Relaxed structures: HfTa2Mn3

Films of HfTa2Mn3 with (110) faces were cut to different thicknesses. Each has the bulk's composition, and bare surfaces. The in-plane lattice was held at the bulk's, and all atoms relaxed.

HfTa2Mn3 (P4/mmm), spin-polarized, relaxed in PBEsol:
{"group": "P4/mmm", "cell": {"a": 3.05, "c": 9.195}, "sites": [["Hf", "1a", 0, 0, 0], ["Mn", "1d", 0.5, 0.5, 0.5], ["Mn", "2h", 0.5, 0.5, 0.1768], ["Ta", "2g", 0, 0, 0.3348]]}

The (110) surface of HfTa2Mn3 (P4/mmm), 4.3 Å film, spin-polarized, relaxed in r2SCAN:
12
Lattice="9.2596 0 0 0 4.3435 0 0 0 15.1565" pbc="T T F"
Hf 0 2.172 6.371
Ta 3.104 2.172 6.382
Ta 6.156 2.172 6.382
Mn 1.693 0 6.699
Mn 4.63 0 6.691
Mn 7.566 0 6.699
Mn 1.693 2.172 8.458
Mn 4.63 2.172 8.466
Mn 7.566 2.172 8.458
Hf 0 0 8.785
Ta 3.104 0 8.774
Ta 6.156 0 8.774

The (110) surface of HfTa2Mn3 (P4/mmm), 4.3 Å film, spin-polarized, relaxed in PBEsol:
12
Lattice="9.195 0 0 0 4.313 0 0 0 15.1565" pbc="T T F"
Hf 0 2.156 6.388
Ta 3.101 2.156 6.462
Ta 6.094 2.156 6.462
Mn 1.657 0 6.75
Mn 4.597 0 6.732
Mn 7.537 0 6.75
Mn 1.657 2.156 8.407
Mn 4.597 2.156 8.424
Mn 7.537 2.156 8.407
Ta 3.101 0 8.695
Ta 6.094 0 8.695
Hf 0 0 8.768

The (110) surface of HfTa2Mn3 (P4/mmm), 6.5 Å film, spin-polarized, relaxed in PBEsol:
18
Lattice="9.195 0 0 0 4.313 0 0 0 17.313" pbc="T T F"
Hf 0 2.156 6.34
Ta 3.082 2.156 6.506
Ta 6.113 2.156 6.506
Mn 1.663 0 6.594
Mn 4.597 0 6.635
Mn 7.532 0 6.594
Hf 0 0 8.656
Ta 3.077 0 8.656
Ta 6.118 0 8.656
Mn 1.614 2.156 8.656
Mn 4.597 2.156 8.656
Mn 7.581 2.156 8.656
Mn 1.663 0 10.719
Mn 4.597 0 10.677
Mn 7.532 0 10.719
Ta 3.082 2.156 10.807
Ta 6.113 2.156 10.807
Hf 0 2.156 10.973

The (110) surface of HfTa2Mn3 (P4/mmm), 8.6 Å film, spin-polarized, relaxed in r2SCAN:
24
Lattice="9.2596 0 0 0 4.3435 0 0 0 19.4695" pbc="T T F"
Hf 0 2.172 6.302
Mn 1.69 0 6.487
Mn 7.57 0 6.487
Ta 3.106 2.172 6.461
Ta 6.154 2.172 6.461
Mn 4.63 0 6.568
Hf 0 0 8.631
Mn 1.63 2.172 8.58
Mn 4.63 2.172 8.631
Mn 7.629 2.172 8.58
Ta 3.096 0 8.694
Ta 6.164 0 8.694
Mn 4.63 0 10.839
Hf 0 2.172 10.838
Ta 3.096 2.172 10.776
Ta 6.164 2.172 10.776
Mn 1.63 0 10.889
Mn 7.629 0 10.889
Mn 4.63 2.172 12.902
Ta 3.106 0 13.009
Ta 6.154 0 13.009
Mn 1.69 2.172 12.983
Mn 7.57 2.172 12.983
Hf 0 0 13.168

The (110) surface of HfTa2Mn3 (P4/mmm), 8.6 Å film, spin-polarized, relaxed in PBEsol:
24
Lattice="9.195 0 0 0 4.313 0 0 0 19.4695" pbc="T T F"
Hf 0 2.156 6.335
Ta 3.087 2.156 6.524
Ta 6.108 2.156 6.524
Mn 1.677 0 6.585
Mn 7.518 0 6.585
Mn 4.597 0 6.662
Hf 0 0 8.622
Mn 1.61 2.156 8.611
Mn 4.597 2.156 8.644
Mn 7.585 2.156 8.611
Ta 3.072 0 8.677
Ta 6.123 0 8.677
Mn 4.597 0 10.825
Hf 0 2.156 10.848
Ta 3.072 2.156 10.793
Ta 6.123 2.156 10.793
Mn 1.61 0 10.859
Mn 7.585 0 10.859
Mn 4.597 2.156 12.808
Ta 3.087 0 12.946
Ta 6.108 0 12.946
Mn 1.677 2.156 12.884
Mn 7.518 2.156 12.884
Hf 0 0 13.134
